Relaxed structures: NbPd3Au5

In NbPd3Au5, every Au atom was replaced by Ni or Pt. Each began in the structure of NbPd3Au5, and the atoms and the lattice relaxed within its symmetry.

NbNi5Pd3 (Imm2), spin-polarized, relaxed in PBEsol (VASP):
{"group": "Imm2", "cell": {"a": 3.618, "b": 7.885, "c": 7.888}, "sites": [["Nb", "2a", 0, 0, 0.9932], ["Ni", "2a", 0, 0, 0.3387], ["Ni", "4d", 0, 0.3331, 0.3382], ["Ni", "4d", 0, 0.3349, 0.9946], ["Pd", "2a", 0, 0, 0.6625], ["Pd", "4d", 0, 0.3309, 0.67]]}

NbPd3Pt5 (Imm2), relaxed in PBEsol (VASP):
{"group": "Imm2", "cell": {"a": 3.901, "b": 8.318, "c": 8.29}, "sites": [["Nb", "2a", 0, 0, 0.9988], ["Pd", "2a", 0, 0, 0.6679], ["Pd", "4d", 0, 0.3364, 0.6644], ["Pt", "2a", 0, 0, 0.3294], ["Pt", "4d", 0, 0.3298, 0.0001], ["Pt", "4d", 0, 0.3371, 0.3374]]}

NbNi5Pd3 (Imm2), held on the lattice of NbPd3Au5, spin-polarized, relaxed in r2SCAN (VASP):
{"group": "Imm2", "cell": {"a": 3.955, "b": 8.797, "c": 8.597}, "sites": [["Nb", "2a", 0, 0, 0.0004], ["Ni", "2a", 0, 0, 0.3285], ["Ni", "4d", 0, 0.3075, 0.9854], ["Ni", "4d", 0, 0.3501, 0.3469], ["Pd", "2a", 0, 0, 0.6777], ["Pd", "4d", 0, 0.3341, 0.6644]]}

NbNi5Pd3 (Imm2), held on the lattice of NbPd3Au5, spin-polarized, relaxed in PBEsol (VASP):
{"group": "Imm2", "cell": {"a": 3.939, "b": 8.65, "c": 8.51}, "sites": [["Nb", "2a", 0, 0, 0.9957], ["Ni", "2a", 0, 0, 0.3304], ["Ni", "4d", 0, 0.3158, 0.9891], ["Ni", "4d", 0, 0.3458, 0.3459], ["Pd", "2a", 0, 0, 0.6717], ["Pd", "4d", 0, 0.3338, 0.6661]]}
